Relaxed structures from a DFT study of Nb on Al's site in AlN (P63mc)

They can include metastable forms and reference structures, such as a clean host or a free molecule. Learned potentials proposed many of the starting structures, and made any amorphous part.

A periodic cell (Al31N32Nb, charge +2), relaxed in r2SCAN:
64
Lattice="7.7677 2.6908 -4.9791 -1.5535 8.0724 -4.9791 7.7677 2.6908 4.9791" pbc="T T T"
N 4.661 9.873 -8.051
N 7.767 9.87 -8.052
Al 3.109 8.96 -7.463
Al 6.213 8.974 -7.459
N 4.669 6.273 -5.562
N 7.768 6.341 -5.58
N 3.123 8.962 -5.566
N 6.216 8.983 -5.564
N 9.32 8.982 -5.567
N 10.863 11.654 -5.567
Al 4.592 4.504 -4.956
Nb 7.766 4.484 -5.031
Al 3.108 7.174 -4.973
Al 6.162 7.225 -4.956
Al 9.37 7.225 -4.957
Al 4.665 9.864 -4.974
Al 7.768 9.86 -4.971
Al 10.871 9.868 -4.971
Al 12.409 12.489 -4.956
N 1.558 4.49 -3.075
N 4.66 4.485 -3.07
N 7.764 4.487 -3.078
N 10.87 4.482 -3.072
N 3.108 7.174 -3.078
N 6.212 7.175 -3.07
N 9.315 7.171 -3.072
N 12.414 7.179 -3.074
N 4.657 9.859 -3.075
N 7.768 9.857 -3.071
N 10.873 9.867 -3.074
N 13.97 9.877 -3.073
Al 3.102 3.586 -2.483
Al 1.564 6.282 -2.485
Al 4.653 6.282 -2.477
Al 10.87 6.276 -2.48
Al 3.109 8.958 -2.485
Al 6.212 8.973 -2.483
Al 9.33 8.971 -2.484
Al 12.421 8.972 -2.487
Al 6.164 3.564 -2.445
Al 9.367 3.56 -2.443
Al 7.763 6.334 -2.445
N 1.608 0.865 -0.6
N 3.102 3.584 -0.582
N 6.213 3.594 -0.563
N 9.315 3.59 -0.561
N 13.927 6.246 -0.602
N 4.654 6.281 -0.583
N 7.761 6.276 -0.562
N 10.864 6.269 -0.585
N 6.214 8.974 -0.582
N 9.334 8.958 -0.587
Al 3.177 1.81 0.022
Al 4.652 4.499 0.006
Al 7.765 4.486 0.025
Al 10.879 4.486 0.009
Al 6.196 7.174 0.006
Al 9.326 7.171 0.005
Al 7.787 9.796 0.022
N 10.883 4.488 1.909
N 7.764 4.487 1.967
Al 6.178 3.571 2.425
Al 9.352 3.569 2.426
Al 7.764 6.318 2.423

A periodic cell (Al31N32Nb, atomic moments summing to 1.5 μB), relaxed in r2SCAN:
64
Lattice="7.7677 2.6908 -4.9791 -1.5535 8.0724 -4.9791 7.7677 2.6908 4.9791" pbc="T T T"
N 4.657 9.869 -8.042
N 7.774 9.86 -8.038
Al 3.113 8.968 -7.454
Al 6.211 8.979 -7.457
N 4.673 6.271 -5.554
N 7.763 6.516 -5.61
N 3.147 8.963 -5.562
N 6.205 9.005 -5.567
N 9.339 8.998 -5.564
N 10.858 11.629 -5.564
Nb 7.768 4.484 -5.24
Al 0.039 7.124 -4.95
Al 3.111 7.172 -4.975
Al 9.343 7.231 -4.951
Al 4.668 9.879 -4.973
Al 7.771 9.865 -4.982
Al 10.877 9.865 -4.959
Al 12.392 12.509 -4.95
Al 6.185 7.237 -4.949
N 1.565 4.493 -3.083
N 4.649 4.485 -3.056
N 10.882 4.482 -3.057
N 3.11 7.173 -3.081
N 6.207 7.184 -3.056
N 9.317 7.176 -3.063
N 12.404 7.185 -3.089
N 7.771 9.846 -3.09
N 4.659 9.85 -3.083
N 10.874 9.866 -3.06
N 13.961 9.882 -3.089
N 7.765 4.486 -3.012
Al 3.1 3.581 -2.475
Al 6.216 3.594 -2.475
Al 9.316 3.59 -2.473
Al -0.005 3.657 -2.506
Al 1.566 6.282 -2.477
Al 4.658 6.279 -2.48
Al 7.762 6.274 -2.475
Al 10.864 6.276 -2.478
Al 3.11 8.955 -2.477
Al 6.216 8.978 -2.475
Al 9.324 8.964 -2.475
Al 12.429 8.968 -2.478
N 1.762 0.776 -0.634
N 3.094 3.579 -0.574
N 6.207 3.6 -0.557
N 9.312 3.592 -0.558
N 13.773 6.162 -0.631
N 4.653 6.282 -0.586
N 7.753 6.278 -0.557
N 10.839 6.266 -0.588
N 9.345 8.935 -0.583
N 6.215 8.983 -0.574
Al 3.172 1.785 0.03
Al 4.648 4.494 0
Al 7.761 4.488 0.042
Al 10.877 4.481 -0.002
Al 6.198 7.18 -0.001
Al 9.315 7.161 0.006
Al 12.361 7.169 0.03
N 10.894 4.491 1.891
N 7.765 4.486 2.014
Al 6.151 3.556 2.472
Al 9.381 3.553 2.468

A periodic cell (Al31N32Nb, charge -2), relaxed in r2SCAN:
64
Lattice="7.7677 2.6908 -4.9791 -1.5535 8.0724 -4.9791 7.7677 2.6908 4.9791" pbc="T T T"
N 4.649 9.839 -8.03
N 7.762 9.839 -8.029
Al 3.096 8.96 -7.438
Al 6.206 8.953 -7.445
N 7.75 6.607 -5.567
N 6.191 9.018 -5.559
N 9.348 8.999 -5.553
N 10.852 11.606 -5.553
Nb 7.748 4.479 -5.513
N 4.653 6.271 -5.53
N 3.154 8.964 -5.548
Al 3.094 7.173 -4.965
Al 4.664 9.901 -4.969
Al 7.768 9.869 -4.984
Al 4.572 4.467 -4.928
Al 0.031 7.119 -4.939
Al 6.176 7.245 -4.929
Al 9.332 7.224 -4.935
Al 10.877 9.854 -4.939
Al 12.382 12.504 -4.935
N 1.533 4.481 -3.084
N 7.749 4.484 -3.081
N 10.887 4.487 -3.05
N 3.088 7.175 -3.071
N 9.329 7.183 -3.051
N 12.412 7.172 -3.092
N 7.776 9.849 -3.097
N 4.644 9.871 -3.084
N 13.967 9.868 -3.093
N 4.604 4.486 -3.039
N 6.176 7.206 -3.039
N 10.884 9.851 -3.039
Al 3.05 3.552 -2.462
Al 6.208 3.594 -2.536
Al 9.291 3.594 -2.53
Al 1.547 6.259 -2.464
Al 4.638 6.279 -2.472
Al 7.751 6.262 -2.535
Al 10.875 6.277 -2.468
Al 12.462 8.939 -2.454
Al 3.112 8.968 -2.465
Al 6.206 9.02 -2.463
Al 9.315 8.967 -2.46
Al -0.021 3.567 -2.438
N 1.835 0.722 -0.614
N 3.09 3.576 -0.561
N 6.187 3.595 -0.62
N 9.317 3.579 -0.62
N 13.674 6.109 -0.587
N 4.647 6.276 -0.579
N 7.74 6.282 -0.619
N 10.811 6.259 -0.581
N 9.34 8.916 -0.57
N 6.207 8.971 -0.562
Al 3.16 1.778 0.04
Al 4.654 4.482 0.001
Al 7.756 4.48 -0.028
Al 10.862 4.467 -0.006
Al 9.284 7.14 0.011
Al 6.205 7.165 0.001
N 7.773 4.475 1.82
N 10.885 4.471 1.881
Al 6.216 3.602 2.543
Al 9.316 3.579 2.516

A periodic cell (Al31N32Nb, charge -2, atomic moments summing to 2.4 μB), relaxed in r2SCAN:
64
Lattice="7.7677 2.6908 -4.9791 -1.5535 8.0724 -4.9791 7.7677 2.6908 4.9791" pbc="T T T"
N 4.639 9.838 -8.003
N 7.773 9.861 -8.007
Al 3.087 8.973 -7.441
Al 6.209 8.967 -7.431
N 4.595 6.314 -5.581
N 7.816 6.492 -5.647
N 3.124 8.982 -5.553
N 9.352 8.993 -5.553
N 6.217 8.96 -5.546
N 10.886 11.635 -5.542
Nb 7.564 4.374 -4.955
Al 6.22 7.101 -4.958
Al 3.065 7.198 -4.968
Al 9.332 7.207 -4.96
Al 7.775 9.845 -4.966
Al 4.674 9.852 -4.998
Al 10.875 9.878 -4.955
Al 4.672 4.523 -4.949
Al -0.076 7.243 -4.945
Al 12.467 12.587 -4.944
N 1.556 4.499 -3.079
N 3.101 7.187 -3.067
N 6.206 7.183 -3.05
N 9.313 7.199 -3.054
N 12.381 7.211 -3.127
N 4.661 9.838 -3.123
N 7.757 9.86 -3.078
N 10.846 9.875 -3.06
N 13.952 9.873 -3.08
N 4.617 4.491 -3.026
N 10.895 4.496 -3.044
N 7.819 4.516 -2.784
Al -0.005 3.62 -2.492
Al 3.084 3.588 -2.47
Al 6.229 3.601 -2.511
Al 1.559 6.278 -2.467
Al 4.656 6.284 -2.479
Al 10.867 6.298 -2.454
Al 3.128 8.977 -2.453
Al 6.204 8.973 -2.49
Al 12.402 8.98 -2.482
Al 9.346 3.584 -2.429
Al 7.763 6.304 -2.436
Al 9.299 8.985 -2.447
N 13.634 6.103 -0.796
N 1.761 0.854 -0.665
N 3.104 3.597 -0.574
N 6.196 3.582 -0.562
N 4.652 6.288 -0.584
N 10.827 6.307 -0.566
N 6.206 8.933 -0.607
N 9.282 8.981 -0.556
N 9.358 3.574 -0.525
N 7.754 6.307 -0.529
Al 3.138 1.808 0.024
Al 4.647 4.497 -0.023
Al 7.772 4.485 -0.03
Al 10.909 4.509 0.006
Al 6.197 7.182 0.012
Al 9.303 7.202 0.022
N 7.75 4.485 1.927
N 10.885 4.507 1.89
Al 6.144 3.565 2.393
Al 9.344 3.589 2.483

A periodic cell (Al31N32Nb, charge -4), relaxed in r2SCAN:
64
Lattice="7.7677 2.6908 -4.9791 -1.5535 8.0724 -4.9791 7.7677 2.6908 4.9791" pbc="T T T"
N 4.612 9.806 -7.999
N 7.821 9.706 -7.932
Al 6.203 8.939 -7.449
Al 3.036 8.96 -7.416
N 7.695 6.411 -5.74
N 4.599 6.302 -5.562
N 6.161 8.965 -5.566
N 9.377 8.886 -5.527
N 3.03 8.983 -5.522
N 10.964 11.632 -5.528
Al 7.793 9.796 -5.058
Al 3.034 7.208 -4.955
Al 6.202 7.154 -5.016
Al 4.598 9.834 -4.97
Al 10.877 9.85 -4.956
Al 9.256 6.98 -4.934
Al -0.166 7.403 -4.887
Al 12.541 12.683 -4.942
Nb 7.856 4.424 -4.43
N 7.763 9.819 -3.187
N 1.576 4.44 -3.108
N 4.64 4.471 -3.095
N 6.207 7.184 -3.095
N 12.397 7.214 -3.114
N 4.702 9.854 -3.103
N 10.848 9.873 -3.056
N 13.921 9.86 -3.119
N 11.033 4.501 -2.95
N 3.119 7.156 -3.049
N 9.346 7.239 -3.014
Al 9.414 3.524 -2.568
Al 3.091 3.542 -2.504
N 7.708 4.501 -2.457
Al 4.676 6.26 -2.499
Al 10.887 6.287 -2.468
Al 6.238 8.989 -2.503
Al 12.397 8.977 -2.482
Al 6.129 3.512 -2.428
Al 1.595 6.182 -2.427
Al 7.787 6.367 -2.441
Al 3.201 8.961 -2.429
Al 9.285 9.022 -2.436
N 1.668 0.821 -0.948
N 13.826 6.256 -0.75
N 9.411 3.525 -0.598
N 3.113 3.584 -0.628
N 4.666 6.265 -0.607
N 10.843 6.31 -0.586
N 7.758 6.37 -0.553
N 6.209 8.954 -0.626
N 6.118 3.533 -0.545
N 9.262 9.016 -0.542
Al 7.768 4.472 -0.28
Al 10.938 4.481 -0.08
Al 4.612 4.473 -0.005
Al 6.192 7.206 -0.01
Al 9.307 7.23 0.003
Al 12.43 7.179 -0.036
Al 2.812 1.813 0.096
N 7.737 4.491 1.704
N 10.905 4.497 1.791
Al 9.299 3.59 2.271
Al 6.219 3.608 2.414
Al 7.742 6.251 2.407

A periodic cell (Al31N32Nb, charge -4, atomic moments summing to 1.2 μB), relaxed in r2SCAN:
64
Lattice="7.7677 2.6908 -4.9791 -1.5535 8.0724 -4.9791 7.7677 2.6908 4.9791" pbc="T T T"
N 4.616 9.818 -8.001
N 7.808 9.736 -7.946
Al 3.042 8.973 -7.411
Al 6.201 8.952 -7.447
N 7.656 6.44 -5.75
N 4.599 6.301 -5.559
N 6.153 8.988 -5.567
N 9.364 8.877 -5.518
N 3.026 8.98 -5.515
N 10.949 11.614 -5.518
Al 7.794 9.801 -5.05
Al 6.183 7.191 -5.015
Al 4.588 9.846 -4.961
Al 10.869 9.832 -4.95
Al 9.249 6.908 -4.887
Al 3.045 7.21 -4.941
Al -0.082 7.32 -4.903
Al 12.494 12.644 -4.942
Nb 7.914 4.419 -4.662
N 7.765 9.821 -3.175
N 1.571 4.452 -3.103
N 4.664 4.475 -3.105
N 6.221 7.171 -3.1
N 12.4 7.223 -3.105
N 4.704 9.843 -3.09
N 13.917 9.876 -3.121
N 3.121 7.152 -3.04
N 9.369 7.259 -2.972
N 10.851 9.885 -3.049
N 11.046 4.514 -2.91
Al 9.381 3.58 -2.6
Al 3.101 3.557 -2.503
N 7.701 4.484 -2.462
Al 4.685 6.257 -2.494
Al 7.823 6.31 -2.478
Al 6.246 8.977 -2.497
Al 12.398 8.986 -2.481
Al 6.164 3.526 -2.434
Al 1.581 6.194 -2.414
Al 10.894 6.297 -2.449
Al 3.197 8.955 -2.417
Al 9.295 9.025 -2.437
N 1.649 0.79 -0.943
N 13.789 6.227 -0.749
N 9.407 3.526 -0.589
N 3.131 3.594 -0.64
N 4.669 6.268 -0.603
N 10.834 6.305 -0.569
N 7.755 6.375 -0.559
N 6.213 8.965 -0.611
N 6.111 3.535 -0.536
N 9.277 9.015 -0.537
Al 7.762 4.474 -0.303
Al 10.926 4.475 -0.075
Al 4.614 4.476 -0.002
Al 6.196 7.205 -0.013
Al 9.299 7.221 0.004
Al 12.406 7.174 -0.034
Al 2.814 1.835 0.132
N 7.731 4.496 1.708
N 10.899 4.5 1.806
Al 9.292 3.591 2.261
Al 6.211 3.603 2.409
Al 7.733 6.263 2.395

A periodic cell (Al31N32Nb, charge -4, atomic moments summing to 2.2 μB), relaxed in r2SCAN:
64
Lattice="7.7677 2.6908 -4.9791 -1.5535 8.0724 -4.9791 7.7677 2.6908 4.9791" pbc="T T T"
N 4.621 9.817 -7.999
N 7.794 9.73 -7.935
Al 6.197 8.93 -7.431
Al 3.046 8.967 -7.423
N 7.756 6.463 -5.759
N 4.605 6.3 -5.57
N 6.165 8.933 -5.552
N 9.376 8.914 -5.536
N 3.031 8.97 -5.525
N 10.941 11.623 -5.535
Al 7.776 9.802 -5.053
Al 4.735 4.501 -4.959
Al 6.226 7.086 -4.958
Al 3.058 7.193 -4.955
Al 4.61 9.825 -4.976
Al 10.877 9.853 -4.95
Al 9.285 7.076 -4.941
Al -0.101 7.361 -4.899
Al 12.487 12.62 -4.941
Nb 7.819 4.445 -4.639
N 7.76 9.811 -3.176
N 1.579 4.462 -3.106
N 3.113 7.162 -3.051
N 12.395 7.214 -3.109
N 4.684 9.839 -3.106
N 10.845 9.872 -3.054
N 13.922 9.86 -3.109
N 4.611 4.472 -3.044
N 10.999 4.514 -2.952
N 6.19 7.208 -3.043
N 9.333 7.218 -3.019
Al 9.346 3.564 -2.598
Al 3.08 3.546 -2.484
Al 6.167 3.556 -2.459
Al 4.67 6.261 -2.478
Al 7.761 6.318 -2.459
Al 10.89 6.297 -2.452
Al 6.227 8.998 -2.484
Al 12.399 8.975 -2.479
N 7.723 4.498 -2.399
Al 1.58 6.21 -2.44
Al 3.171 8.964 -2.439
Al 9.283 9.007 -2.444
N 1.658 0.823 -0.972
N 13.807 6.178 -0.779
N 9.408 3.526 -0.572
N 3.095 3.571 -0.596
N 4.662 6.266 -0.585
N 10.872 6.323 -0.573
N 6.214 8.971 -0.596
N 6.112 3.52 -0.545
N 7.766 6.385 -0.545
N 9.273 9.018 -0.546
Al 7.76 4.478 -0.3
Al 10.925 4.493 -0.075
Al 4.618 4.463 -0.003
Al 6.203 7.206 -0.003
Al 9.323 7.223 0.003
Al 2.882 1.772 0.083
N 7.731 4.495 1.709
N 10.909 4.502 1.802
Al 9.3 3.589 2.236
Al 6.211 3.591 2.384
Al 7.754 6.263 2.383

A periodic cell (Al31N32Nb, charge -3, atomic moments summing to 0.5 μB), relaxed in r2SCAN:
64
Lattice="7.7677 2.6908 -4.9791 -1.5535 8.0724 -4.9791 7.7677 2.6908 4.9791" pbc="T T T"
N 4.652 9.843 -8.036
N 7.761 9.848 -8.033
Al 3.099 8.967 -7.455
Al 6.207 8.959 -7.461
N 3.179 8.976 -5.563
N 6.204 9.009 -5.573
N 9.359 8.987 -5.567
Nb 7.763 4.37 -5.479
N 4.622 6.292 -5.532
N 7.752 6.563 -5.549
N 10.884 11.609 -5.55
Al -0.075 7.201 -4.966
Al 3.056 7.192 -4.974
Al 4.682 9.896 -4.98
Al 7.783 9.857 -5.003
Al 12.472 12.573 -4.96
Al 4.529 4.491 -4.932
Al 6.18 7.227 -4.942
Al 9.328 7.21 -4.944
Al 10.882 9.86 -4.945
N 1.526 4.48 -3.072
N 10.89 4.494 -3.05
N 3.084 7.183 -3.076
N 6.174 7.212 -3.056
N 9.332 7.185 -3.057
N 12.412 7.176 -3.102
N 7.787 9.83 -3.126
N 4.639 9.859 -3.107
N 13.961 9.858 -3.08
N 4.603 4.499 -3.042
N 7.748 4.499 -3.037
N 10.879 9.851 -3.042
Al 3.056 3.558 -2.47
Al 6.214 3.596 -2.548
Al 9.287 3.599 -2.536
Al 1.542 6.265 -2.48
Al 4.641 6.292 -2.477
Al 7.745 6.274 -2.535
Al 10.879 6.285 -2.462
Al 12.453 8.935 -2.451
Al 3.118 8.976 -2.456
Al 6.206 9.041 -2.454
Al 9.311 8.966 -2.451
Al -0.031 3.55 -2.421
N 1.942 0.75 -0.667
N 3.103 3.587 -0.572
N 6.194 3.591 -0.624
N 9.343 3.57 -0.624
N 13.554 6.121 -0.613
N 4.64 6.26 -0.583
N 7.733 6.264 -0.621
N 10.766 6.279 -0.579
N 6.202 8.865 -0.58
N 9.294 8.93 -0.561
Al 3.197 1.8 0.037
Al 4.662 4.476 -0.002
Al 7.775 4.471 -0.043
Al 10.891 4.481 -0.018
Al 6.201 7.121 0.011
Al 9.247 7.156 0.018
N 7.798 4.487 1.807
N 10.891 4.483 1.864
Al 9.322 3.553 2.498
Al 6.229 3.585 2.556

A periodic cell (Al31N32Nb, charge -3, atomic moments summing to 1.9 μB), relaxed in r2SCAN:
64
Lattice="7.7677 2.6908 -4.9791 -1.5535 8.0724 -4.9791 7.7677 2.6908 4.9791" pbc="T T T"
N 7.768 9.834 -8.022
N 4.635 9.863 -8.042
Al 6.187 8.974 -7.463
Al 3.081 8.978 -7.449
N 7.662 6.545 -5.66
N 0.475 8.733 -5.698
N 4.593 6.312 -5.554
N 9.357 8.935 -5.56
N 3.167 9.005 -5.556
N 6.182 9.021 -5.576
N 10.898 11.628 -5.553
Nb 7.936 4.322 -5.236
Al 9.282 7.071 -4.979
Al 3.029 7.216 -4.984
Al 6.148 7.232 -4.969
Al 7.787 9.825 -5.016
Al 4.665 9.899 -4.969
Al 10.868 9.858 -4.961
Al 12.498 12.626 -4.978
Al 4.529 4.521 -4.95
N 1.547 4.486 -3.091
N 4.613 4.501 -3.061
N 3.083 7.182 -3.078
N 6.181 7.196 -3.077
N 9.312 7.165 -3.073
N 12.427 7.183 -3.079
N 7.781 9.808 -3.148
N 4.642 9.855 -3.093
N 10.856 9.862 -3.056
N 13.931 9.871 -3.097
N 10.896 4.485 -3.035
N 7.733 4.479 -2.949
Al -0.026 3.634 -2.493
Al 3.078 3.565 -2.485
Al 6.194 3.593 -2.5
Al 9.294 3.59 -2.517
Al 1.553 6.259 -2.469
Al 4.641 6.289 -2.486
Al 7.743 6.266 -2.51
Al 10.873 6.279 -2.475
Al 3.117 8.97 -2.459
Al 6.211 9.028 -2.458
Al 9.302 8.951 -2.473
Al 12.411 8.961 -2.47
N 3.159 3.619 -0.607
N 6.2 3.601 -0.581
N 9.343 3.559 -0.593
N 13.627 6.231 -0.606
N 4.639 6.269 -0.593
N 7.734 6.274 -0.594
N 10.781 6.27 -0.59
N 6.199 8.859 -0.592
N 9.302 8.905 -0.582
Al 3.13 1.841 0.033
Al 4.669 4.497 0.016
Al 7.778 4.481 -0.03
Al 10.895 4.477 -0.018
Al 6.185 7.133 0.002
Al 9.27 7.155 0.002
Al 7.697 9.862 0.007
N 7.772 4.546 1.876
N 10.875 4.488 1.858
Al 9.31 3.511 2.493
Al 6.265 3.551 2.573

A periodic cell (Al31N32Nb, charge -3, atomic moments summing to 2.9 μB), relaxed in r2SCAN:
64
Lattice="7.7677 2.6908 -4.9791 -1.5535 8.0724 -4.9791 7.7677 2.6908 4.9791" pbc="T T T"
N 7.774 9.81 -8.01
N 4.632 9.854 -8.041
Al 6.193 8.962 -7.454
Al 3.066 8.978 -7.438
N 0.474 8.686 -5.741
N 4.603 6.301 -5.556
N 7.676 6.518 -5.63
N 6.183 9.013 -5.57
N 9.35 8.946 -5.549
N 3.162 8.991 -5.545
N 10.9 11.63 -5.549
Nb 8.013 4.331 -5.082
Al 9.29 7.093 -4.968
Al 3.042 7.202 -4.976
Al 6.156 7.219 -4.978
Al 7.777 9.845 -5.008
Al 4.66 9.893 -4.963
Al 10.867 9.86 -4.956
Al 12.475 12.609 -4.968
Al -0.033 7.149 -4.946
N 1.544 4.469 -3.078
N 4.614 4.495 -3.082
N 3.087 7.176 -3.068
N 6.173 7.195 -3.082
N 9.308 7.191 -3.062
N 12.402 7.196 -3.084
N 7.748 9.846 -3.13
N 4.66 9.867 -3.078
N 10.848 9.871 -3.054
N 13.941 9.863 -3.084
N 10.917 4.49 -3.031
N 7.699 4.514 -2.799
Al 9.298 3.591 -2.554
Al 3.077 3.565 -2.485
Al 6.166 3.581 -2.488
Al 1.552 6.244 -2.456
Al 4.642 6.278 -2.487
Al 7.74 6.308 -2.487
Al 10.861 6.284 -2.475
Al 3.127 8.971 -2.456
Al 6.21 8.992 -2.486
Al 9.284 8.984 -2.459
Al 12.404 8.972 -2.472
N 3.146 3.614 -0.606
N 6.156 3.578 -0.594
N 9.353 3.558 -0.623
N 13.718 6.223 -0.65
N 4.647 6.275 -0.59
N 7.738 6.318 -0.593
N 10.812 6.268 -0.591
N 6.201 8.906 -0.606
N 9.32 8.895 -0.566
Al 7.756 4.481 -0.161
Al 3.105 1.82 0.033
Al 4.655 4.495 0.011
Al 10.888 4.471 -0.028
Al 9.288 7.146 0.016
Al 6.192 7.159 0.011
Al 12.351 7.188 0.002
N 7.714 4.506 1.716
N 10.873 4.496 1.85
Al 6.237 3.601 2.504
Al 9.272 3.605 2.472
Al 7.757 6.237 2.504

A periodic cell (Al31N32Nb, charge -1, atomic moments summing to 0.7 μB), relaxed in r2SCAN:
64
Lattice="7.7677 2.6908 -4.9791 -1.5535 8.0724 -4.9791 7.7677 2.6908 4.9791" pbc="T T T"
N 4.655 9.861 -8.034
N 7.776 9.855 -8.028
Al 6.212 8.97 -7.451
Al 3.108 8.97 -7.447
N 7.753 6.557 -5.585
N 3.157 8.968 -5.556
N 6.202 9.013 -5.564
N 9.347 8.999 -5.559
N 10.86 11.623 -5.556
N 4.665 6.278 -5.544
Nb 7.794 4.422 -5.412
Al 3.107 7.177 -4.97
Al 4.672 9.891 -4.972
Al 7.773 9.865 -4.985
Al 4.577 4.484 -4.933
Al 0.038 7.128 -4.938
Al 6.188 7.241 -4.935
Al 9.33 7.223 -4.94
Al 10.878 9.864 -4.948
Al 12.39 12.526 -4.939
N 1.558 4.487 -3.079
N 7.764 4.482 -3.053
N 3.104 7.176 -3.074
N 9.327 7.179 -3.056
N 12.417 7.181 -3.087
N 7.778 9.842 -3.097
N 4.657 9.854 -3.084
N 13.967 9.874 -3.085
N 4.635 4.491 -3.042
N 10.89 4.485 -3.046
N 6.197 7.196 -3.043
N 10.878 9.864 -3.049
Al -0.001 3.627 -2.458
Al 3.087 3.572 -2.467
Al 6.226 3.598 -2.501
Al 9.301 3.598 -2.493
Al 1.563 6.272 -2.469
Al 4.654 6.284 -2.471
Al 7.762 6.263 -2.509
Al 10.875 6.28 -2.47
Al 3.115 8.961 -2.468
Al 6.217 8.999 -2.462
Al 9.323 8.963 -2.468
Al 12.44 8.961 -2.469
N 1.831 0.754 -0.635
N 3.097 3.582 -0.566
N 6.2 3.602 -0.58
N 9.315 3.591 -0.575
N 13.707 6.155 -0.614
N 4.653 6.285 -0.577
N 7.746 6.287 -0.587
N 10.824 6.269 -0.581
N 9.345 8.931 -0.575
N 6.214 8.988 -0.562
Al 3.183 1.793 0.043
Al 4.653 4.494 0.003
Al 7.759 4.493 0.016
Al 10.875 4.481 -0.003
Al 6.204 7.18 0.004
Al 9.299 7.155 0.01
N 7.765 4.495 1.932
N 10.891 4.485 1.886
Al 6.188 3.557 2.509
Al 9.356 3.553 2.479

A periodic cell (Al31N32Nb, charge -1, atomic moments summing to 2 μB), relaxed in r2SCAN:
64
Lattice="7.7677 2.6908 -4.9791 -1.5535 8.0724 -4.9791 7.7677 2.6908 4.9791" pbc="T T T"
N 4.659 9.867 -8.035
N 7.781 9.853 -8.021
Al 3.117 8.976 -7.457
Al 6.212 8.977 -7.458
N 4.642 6.289 -5.553
N 7.749 6.492 -5.603
N 3.17 8.974 -5.563
N 6.214 9.004 -5.567
N 9.355 8.992 -5.561
N 10.903 11.643 -5.551
Nb 7.804 4.345 -5.151
Al -0.042 7.191 -4.954
Al 3.081 7.185 -4.976
Al 6.192 7.215 -4.967
Al 9.317 7.216 -4.96
Al 4.684 9.877 -4.974
Al 7.783 9.855 -4.99
Al 10.883 9.878 -4.957
Al 12.479 12.592 -4.963
N 1.559 4.487 -3.072
N 4.647 4.49 -3.059
N 10.887 4.483 -3.059
N 3.106 7.18 -3.077
N 6.203 7.176 -3.072
N 9.309 7.184 -3.065
N 12.392 7.194 -3.099
N 7.768 9.839 -3.104
N 4.663 9.854 -3.09
N 10.862 9.869 -3.055
N 13.955 9.869 -3.078
N 7.767 4.504 -2.94
Al -0.01 3.636 -2.473
Al 3.099 3.581 -2.479
Al 6.223 3.594 -2.48
Al 9.309 3.587 -2.472
Al 1.565 6.278 -2.474
Al 4.656 6.283 -2.483
Al 7.757 6.282 -2.461
Al 10.855 6.283 -2.477
Al 3.122 8.964 -2.46
Al 6.214 8.966 -2.485
Al 9.31 8.968 -2.456
Al 12.415 8.97 -2.472
N 1.866 0.78 -0.7
N 13.687 6.192 -0.673
N 3.094 3.583 -0.576
N 6.2 3.595 -0.555
N 9.339 3.586 -0.551
N 4.647 6.274 -0.588
N 10.806 6.282 -0.59
N 6.214 8.909 -0.607
N 9.304 8.945 -0.562
N 7.746 6.272 -0.546
Al 3.198 1.791 0.022
Al 4.644 4.494 -0.002
Al 7.771 4.478 0.024
Al 10.909 4.493 -0.016
Al 6.193 7.158 0.011
Al 9.289 7.174 0.018
Al 12.341 7.184 0.019
N 10.909 4.502 1.867
N 7.772 4.477 1.996
Al 9.398 3.553 2.443
Al 6.147 3.565 2.478

A periodic cell (Al31N32Nb, charge +1, atomic moments summing to 0.8 μB), relaxed in r2SCAN:
64
Lattice="7.7677 2.6908 -4.9791 -1.5535 8.0724 -4.9791 7.7677 2.6908 4.9791" pbc="T T T"
N 4.657 9.868 -8.044
N 7.772 9.867 -8.05
Al 3.109 8.963 -7.457
Al 6.215 8.978 -7.461
N 4.678 6.271 -5.558
N 7.793 6.425 -5.603
N 3.135 8.964 -5.563
N 6.214 8.991 -5.568
N 9.332 8.991 -5.567
N 10.859 11.639 -5.565
Nb 7.717 4.473 -5.125
Al 0.032 7.135 -4.961
Al 3.113 7.175 -4.973
Al 6.191 7.226 -4.959
Al 9.364 7.229 -4.951
Al 4.668 9.866 -4.973
Al 7.772 9.864 -4.978
Al 10.875 9.864 -4.965
Al 4.58 4.494 -4.95
Al 12.4 12.482 -4.95
N 1.564 4.495 -3.083
N 4.652 4.484 -3.062
N 10.874 4.481 -3.063
N 3.112 7.173 -3.08
N 6.213 7.181 -3.068
N 9.314 7.173 -3.064
N 12.409 7.18 -3.077
N 4.656 9.853 -3.077
N 7.771 9.852 -3.083
N 10.876 9.864 -3.067
N 13.968 9.879 -3.081
N 7.75 4.482 -3.033
Al 3.101 3.583 -2.478
Al 9.329 3.576 -2.465
Al 1.566 6.284 -2.484
Al 4.659 6.281 -2.48
Al 7.757 6.296 -2.461
Al 10.864 6.275 -2.48
Al 3.106 8.954 -2.481
Al 6.217 8.975 -2.481
Al 9.327 8.967 -2.48
Al 12.428 8.971 -2.482
Al 6.187 3.577 -2.449
N 1.685 0.844 -0.627
N 3.107 3.586 -0.577
N 6.213 3.595 -0.553
N 9.313 3.592 -0.562
N 13.84 6.19 -0.605
N 4.658 6.283 -0.584
N 7.759 6.276 -0.559
N 10.848 6.269 -0.587
N 6.218 8.981 -0.58
N 9.34 8.955 -0.587
Al 3.17 1.8 0.026
Al 4.653 4.498 0.005
Al 7.765 4.487 0.037
Al 10.875 4.483 0.001
Al 6.203 7.179 0.003
Al 9.318 7.173 0.003
N 10.89 4.49 1.895
N 7.763 4.486 2.003
Al 6.162 3.56 2.442
Al 9.37 3.56 2.45
Al 7.766 6.337 2.448
